FeInF6 (R-3m)

FeInF6 was built from RuAuF6 (R-3m) by replacing Au by In, then replacing Ru by Fe.

PBEsol: plane-wave DFT (our DFT code), gave the structure
SevenNet-l3i5: machine-learned potential, relaxed for itself
r2SCAN: meta-GGA DFT (our DFT code), relaxed for itself

Computing times, on virtual CPUs of a shared AMD EPYC server
Method | k-points | One run
PBEsol (our DFT code) | 8×8×8 | 40 s on 1 CPU
r2SCAN (our DFT code) | 8×8×8 | 30 s on 1 CPU
HSE06 (our DFT code) | 8×8×8 | 47 s on 8 CPUs
HISS (our DFT code) | 8×8×8 | 51 s on 8 CPUs
SevenNet-l3i5 | n/a | under 1 s on 1 CPU
PBEsol+DMFT (w2dynamics) | 10×10×10 | not given
One run is the wall time to compute the 8-atom cell from scratch, at fixed geometry with those k-points, plus any analysis of its bands, orbitals and charges, which differs between methods. DMFT's k-points and times are for primitive cells, which can have fewer atoms, and one run covers its bands and all the iterations of its loop.

A machine-learned potential finds that this structure, once disturbed, distorts and gains at least 370 meV per atom. The density of states is a broadened average over interpolated bands, and can be 20% or more from the value at the Fermi level itself. Bulk FeInF6 was computed with parallel spins. At its relaxed geometry under PBEsol, the lower of two antiparallel starts ends about 25 meV per magnetic atom lower, so the moment, gap and stability given are not the ground state's.

Property | PBEsol | SevenNet-l3i5 | r2SCAN
Band gap (eV) | 0.00 | n/a | 0.74
Formation energy (eV/atom) | −1.948 | n/a | −2.331
Spin moment per atom (μB) | 0.62 | n/a | 0.62
Volume per atom (Å³) | 11.04 | 11.64 | 10.96
Density of states at E_F (states/eV per atom) | 0.15 | n/a | n/a
Highest phonon at Γ (cm⁻¹) | 529 | 587 | 598

It has no band gap in PBEsol, and the states at the Fermi level are mainly F p and Fe d. OptB88-vdW in the program VASP disagrees on the density of states at E_F, giving 0.98 states/eV per atom. Dynamical mean-field theory (PBEsol+DMFT in w2dynamics; U = 7.2 eV and J = 0.82 eV on Fe d; a static U of 12 eV on F p) describes the paramagnet at 600 K. Such results depend on U and J, and a gap is typically 0.6 eV off. The paramagnet is an insulator, whose states are 57% Fe d just below the gap and 2% just above. It has a gap of about 2.5 eV and unscreened d moments of up to 4.8 μB.

At 0 K, PBEsol finds it unstable in this magnetic order.

The crystal is trigonal (R-3m). Its primitive cell in fractional coordinates:
a, b, c = 4.474, 4.474, 4.474 Å; α, β, γ = 95.28°, 95.28°, 95.28°
F 0.8008 0.4124 0.8008
F 0.1992 0.5876 0.1992
F 0.8008 0.8008 0.4124
F 0.1992 0.1992 0.5876
F 0.4124 0.8008 0.8008
F 0.5876 0.1992 0.1992
Fe 0.5 0.5 0.5
In 0 0 0